Relaxed structures: MgAg3

In MgAg3, every Mg atom was replaced by Zn, Au or Hg. Each began in the structure of MgAg3, and the atoms and the lattice relaxed within its symmetry.

HgAg3 (Pm-3m), relaxed in PBE (VASP):
{"group": "Pm-3m", "cell": {"a": 4.231}, "sites": [["Ag", "3c", 0, 0.5, 0.5], ["Hg", "1a", 0, 0, 0]]}

AuAg3 (Pm-3m), held on the lattice of MgAg3, relaxed in PBE (VASP):
{"group": "Pm-3m", "cell": {"a": 4.161}, "sites": [["Ag", "3c", 0, 0.5, 0.5], ["Au", "1a", 0, 0, 0]]}
